Crystal record: Zr2SeS (Aem2)

Zr2SeS was modelled from ZrS (P4/nmm) by replacing 50% of the S by Se in an ordered pattern, then rearranging the Se and S atoms into a pattern of space group Aem2.

PBEsol: plane-wave DFT (Quantum ESPRESSO), gave the structure
PET-OMat-S: machine-learned potential, relaxed for itself

Computing times, on virtual CPUs of a shared Intel Xeon server
Method | k-points | One run
PBEsol (Quantum ESPRESSO) | 6×6×5 | 3.9 min on 16 CPUs
r2SCAN (VASP) | 6×6×5 | not given
PET-OMat-S | n/a | under 1 s on 1 CPU
One run is the wall time to compute the 16-atom cell from scratch, at fixed geometry with those k-points, plus any analysis of its bands, orbitals and charges, which differs between methods.

The formation energy's elemental references include the S8 molecule. The density of states is a broadened average over interpolated bands, and can be 20% or more from the value at the Fermi level itself. The k-mesh alone can make changes of about 3% in the density of states, so its trend here is hardly resolved.

data_Zr2SeS
_symmetry_space_group_name_H-M 'Aem2'
_symmetry_Int_Tables_number 39
_cell_length_a 7.267
_cell_length_b 7.205
_cell_length_c 11.293
_cell_angle_alpha 90
_cell_angle_beta 90
_cell_angle_gamma 90
loop_
_atom_site_label
_atom_site_fract_x
_atom_site_fract_y
_atom_site_fract_z
Se1 0.2499 0.25 0.5876
S1 0.2501 0.25 0.0976
Se2 0.5 0 0.3994
S2 0 0 0.3932
Zr1 0.2361 0.25 0.3323
Zr2 0.2363 0.25 0.838
Zr3 0 0 0.1546
Zr4 0.5 0 0.1559

Method | Formation energy (eV/atom) | Volume per atom (Å³) | Bulk modulus (GPa) | Density of states within 0.4 eV of E_F (states/eV per atom)
PBEsol | −1.449 | 18.48 | n/a | 0.61
PET-OMat-S | −1.338 | 19.49 | 77 | n/a

It has no band gap in PBEsol, and the states at the Fermi level are mainly Zr d. The tight-binding model GFN1-xTB has no result, as it relaxes the crystal to another structure.

At 0 K, PET-OMat-S finds no imaginary vibration in a supercell of 64 atoms. In PBEsol another ordering, of space group P21/m, lies 10 meV/atom lower.